Relaxed structures: Au5Cu4

In Au5Cu4, every Au atom was replaced by Zn, Ag or Pt. Each began in the structure of Au5Cu4, and the atoms and the lattice relaxed within its symmetry.

Au5Cu4 (I4/mmm), relaxed in SG4 (VASP):
{"group": "I4/mmm", "cell": {"a": 8.418, "c": 3.704}, "sites": [["Au", "2a", 0, 0, 0], ["Au", "8i", 0, 0.3231, 0], ["Cu", "8h", 0.1696, 0.1696, 0.5]]}

Au5Cu4 (I4/mmm), relaxed in r2SCAN+rVV10+SOC (our DFT code):
{"group": "I4/mmm", "cell": {"a": 8.472, "c": 3.669}, "sites": [["Au", "2a", 0, 0, 0], ["Au", "8i", 0, 0.322, 0], ["Cu", "8h", 0.1704, 0.1704, 0.5]]}

Au5Cu4 (I4/mmm), relaxed in HSE06 (our DFT code) (doubtful: it relaxed to a cell whose proportions differ from the given one's by over 8%):
{"group": "I4/mmm", "cell": {"a": 8.472, "c": 3.815}, "sites": [["Au", "2a", 0, 0, 0], ["Au", "8i", 0, 0.3237, 0], ["Cu", "8h", 0.1688, 0.1688, 0.5]]}

Zn5Cu4 (I4/mmm), relaxed in SG4 (VASP):
{"group": "I4/mmm", "cell": {"a": 8.059, "c": 3.482}, "sites": [["Cu", "8h", 0.1671, 0.1671, 0.5], ["Zn", "2a", 0, 0, 0], ["Zn", "8i", 0, 0.3277, 0]]}

Zn5Cu4 (I4/mmm), relaxed in HSE06 (our DFT code):
{"group": "I4/mmm", "cell": {"a": 8.291, "c": 3.466}, "sites": [["Cu", "8h", 0.1672, 0.1672, 0.5], ["Zn", "2a", 0, 0, 0], ["Zn", "8i", 0, 0.3265, 0]]}

Ag5Cu4 (I4/mmm), relaxed in r2SCAN (our DFT code) (doubtful: two programs disagree under PBEsol):
{"group": "I4/mmm", "cell": {"a": 8.537, "c": 3.646}, "sites": [["Ag", "2a", 0, 0, 0], ["Ag", "8i", 0, 0.3233, 0], ["Cu", "8h", 0.1715, 0.1715, 0.5]]}

Ag5Cu4 (I4/mmm), relaxed in PBEsol (our DFT code) (doubtful: two programs disagree under PBEsol):
{"group": "I4/mmm", "cell": {"a": 8.38, "c": 3.684}, "sites": [["Ag", "2a", 0, 0, 0], ["Ag", "8i", 0, 0.3245, 0], ["Cu", "8h", 0.1699, 0.1699, 0.5]]}

Ag5Cu4 (I4/mmm), relaxed in SG4 (VASP):
{"group": "I4/mmm", "cell": {"a": 8.369, "c": 3.699}, "sites": [["Ag", "2a", 0, 0, 0], ["Ag", "8i", 0, 0.3249, 0], ["Cu", "8h", 0.1695, 0.1695, 0.5]]}

Ag5Cu4 (I4/mmm), relaxed in r2SCAN+rVV10+SOC (our DFT code):
{"group": "I4/mmm", "cell": {"a": 8.479, "c": 3.63}, "sites": [["Ag", "2a", 0, 0, 0], ["Ag", "8i", 0, 0.3236, 0], ["Cu", "8h", 0.1711, 0.1711, 0.5]]}

Ag5Cu4 (I4/mmm), relaxed in HSE06 (our DFT code):
{"group": "I4/mmm", "cell": {"a": 8.533, "c": 3.777}, "sites": [["Ag", "2a", 0, 0, 0], ["Ag", "8i", 0, 0.3247, 0], ["Cu", "8h", 0.1696, 0.1696, 0.5]]}

Pt5Cu4 (I4/mmm), relaxed in SG4 (VASP):
{"group": "I4/mmm", "cell": {"a": 8.061, "c": 3.751}, "sites": [["Cu", "8h", 0.1667, 0.1667, 0.5], ["Pt", "2a", 0, 0, 0], ["Pt", "8i", 0, 0.3287, 0]]}

Pt5Cu4 (I4/mmm), relaxed in r2SCAN+rVV10+SOC (our DFT code):
{"group": "I4/mmm", "cell": {"a": 8.075, "c": 3.754}, "sites": [["Cu", "8h", 0.1668, 0.1668, 0.5], ["Pt", "2a", 0, 0, 0], ["Pt", "8i", 0, 0.3283, 0]]}

Pt5Cu4 (I4/mmm), relaxed in HSE06 (our DFT code):
{"group": "I4/mmm", "cell": {"a": 8.091, "c": 3.82}, "sites": [["Cu", "8h", 0.1667, 0.1667, 0.5], ["Pt", "2a", 0, 0, 0], ["Pt", "8i", 0, 0.3304, 0]]}

Zn5Cu4 (I4/mmm), held on the lattice of Au5Cu4, relaxed in r2SCAN (our DFT code) (doubtful: two programs disagree under PBEsol):
{"group": "I4/mmm", "cell": {"a": 8.688, "c": 3.567}, "sites": [["Cu", "8h", 0.1677, 0.1677, 0.5], ["Zn", "2a", 0, 0, 0], ["Zn", "8i", 0, 0.322, 0]]}

Zn5Cu4 (I4/mmm), held on the lattice of Au5Cu4, relaxed in PBEsol (our DFT code) (doubtful: two programs disagree under PBEsol):
{"group": "I4/mmm", "cell": {"a": 8.503, "c": 3.637}, "sites": [["Cu", "8h", 0.1678, 0.1678, 0.5], ["Zn", "2a", 0, 0, 0], ["Zn", "8i", 0, 0.3229, 0]]}

Zn5Cu4 (I4/mmm), held on the lattice of Au5Cu4, relaxed in SG4 (VASP):
{"group": "I4/mmm", "cell": {"a": 8.418, "c": 3.703}, "sites": [["Cu", "8h", 0.1674, 0.1674, 0.5], ["Zn", "2a", 0, 0, 0], ["Zn", "8i", 0, 0.3244, 0]]}

Zn5Cu4 (I4/mmm), held on the lattice of Au5Cu4, relaxed in r2SCAN+rVV10+SOC (our DFT code):
{"group": "I4/mmm", "cell": {"a": 8.47, "c": 3.671}, "sites": [["Cu", "8h", 0.1676, 0.1676, 0.5], ["Zn", "2a", 0, 0, 0], ["Zn", "8i", 0, 0.3238, 0]]}

Zn5Cu4 (I4/mmm), held on the lattice of Au5Cu4, relaxed in HSE06 (our DFT code) (doubtful: it relaxed to a cell whose proportions differ from the given one's by over 8%):
{"group": "I4/mmm", "cell": {"a": 8.473, "c": 3.814}, "sites": [["Cu", "8h", 0.1671, 0.1671, 0.5], ["Zn", "2a", 0, 0, 0], ["Zn", "8i", 0, 0.3249, 0]]}
